Relaxed structures: Y2RuCo

In Y2RuCo, one Co atom in 8 was replaced by Mn, Ni or Rh. All runs used one cell of 32 atoms, in which the atoms and the lattice relaxed.

Y2RuCo (P4/mmm), relaxed in PBEsol:
{"group": "P4/mmm", "cell": {"a": 4.701, "c": 3.329}, "sites": [["Co", "1a", 0, 0, 0], ["Ru", "1c", 0.5, 0.5, 0], ["Y", "2e", 0, 0.5, 0.5]]}

Mn substituting for Co in Y2RuCo (P4/mmm), 1 in 8, spin-polarized, relaxed in r2SCAN (doubtful: the cells may be in different spin or electronic states, so their differences needn't come from the stated change):
{"group": "I4/mmm", "cell": {"a": 9.626, "c": 13.589}, "sites": [["Co", "2b", 0, 0, 0.5], ["Co", "4c", 0, 0.5, 0], ["Co", "4d", 0, 0.5, 0.25], ["Co", "4e", 0, 0, 0.2452], ["Mn", "2a", 0, 0, 0], ["Ru", "8f", 0.25, 0.25, 0.25], ["Ru", "8h", 0.2463, 0.2463, 0], ["Y", "16n", 0, 0.2486, 0.3757], ["Y", "16n", 0, 0.2559, 0.128]]}

Mn substituting for Co in Y2RuCo (P4/mmm), 1 in 8, spin-polarized, relaxed in PBEsol:
{"group": "I4/mmm", "cell": {"a": 9.432, "c": 13.395}, "sites": [["Co", "2b", 0, 0, 0.5], ["Co", "4c", 0, 0.5, 0], ["Co", "4d", 0, 0.5, 0.25], ["Co", "4e", 0, 0, 0.2447], ["Mn", "2a", 0, 0, 0], ["Ru", "8f", 0.25, 0.25, 0.25], ["Ru", "8h", 0.2456, 0.2456, 0], ["Y", "16n", 0, 0.2482, 0.3759], ["Y", "16n", 0, 0.2564, 0.1281]]}

Ni substituting for Co in Y2RuCo (P4/mmm), 1 in 8, spin-polarized, relaxed in r2SCAN (doubtful: the cells may be in different spin or electronic states, so their differences needn't come from the stated change):
{"group": "I4/mmm", "cell": {"a": 9.596, "c": 13.541}, "sites": [["Co", "2b", 0, 0, 0.5], ["Co", "4c", 0, 0.5, 0], ["Co", "4d", 0, 0.5, 0.25], ["Co", "4e", 0, 0, 0.2504], ["Ni", "2a", 0, 0, 0], ["Ru", "8f", 0.25, 0.25, 0.25], ["Ru", "8h", 0.25, 0.25, 0], ["Y", "16n", 0, 0.2506, 0.3747], ["Y", "16n", 0, 0.2512, 0.1254]]}

Ni substituting for Co in Y2RuCo (P4/mmm), 1 in 8, spin-polarized, relaxed in PBEsol:
{"group": "I4/mmm", "cell": {"a": 9.411, "c": 13.341}, "sites": [["Co", "2b", 0, 0, 0.5], ["Co", "4c", 0, 0.5, 0], ["Co", "4d", 0, 0.5, 0.25], ["Co", "4e", 0, 0, 0.2503], ["Ni", "2a", 0, 0, 0], ["Ru", "8f", 0.25, 0.25, 0.25], ["Ru", "8h", 0.2497, 0.2497, 0], ["Y", "16n", 0, 0.2497, 0.3751], ["Y", "16n", 0, 0.2515, 0.1256]]}

Rh substituting for Co in Y2RuCo (P4/mmm), 1 in 8, spin-polarized, relaxed in r2SCAN (doubtful: the cells may be in different spin or electronic states, so their differences needn't come from the stated change):
{"group": "I4/mmm", "cell": {"a": 9.598, "c": 13.562}, "sites": [["Co", "2b", 0, 0, 0.5], ["Co", "4c", 0, 0.5, 0], ["Co", "4d", 0, 0.5, 0.25], ["Co", "4e", 0, 0, 0.2512], ["Rh", "2a", 0, 0, 0], ["Ru", "8f", 0.25, 0.25, 0.25], ["Ru", "8h", 0.2495, 0.2495, 0.5], ["Y", "16n", 0, 0.2506, 0.3746], ["Y", "16n", 0, 0.2516, 0.1256]]}

Rh substituting for Co in Y2RuCo (P4/mmm), 1 in 8, spin-polarized, relaxed in PBEsol:
{"group": "I4/mmm", "cell": {"a": 9.416, "c": 13.355}, "sites": [["Co", "2b", 0, 0, 0.5], ["Co", "4c", 0, 0.5, 0], ["Co", "4d", 0, 0.5, 0.25], ["Co", "4e", 0, 0, 0.25], ["Rh", "2a", 0, 0, 0], ["Ru", "8f", 0.25, 0.25, 0.25], ["Ru", "8h", 0.2498, 0.2498, 0.5], ["Y", "16n", 0, 0.2494, 0.3752], ["Y", "16n", 0, 0.252, 0.1258]]}
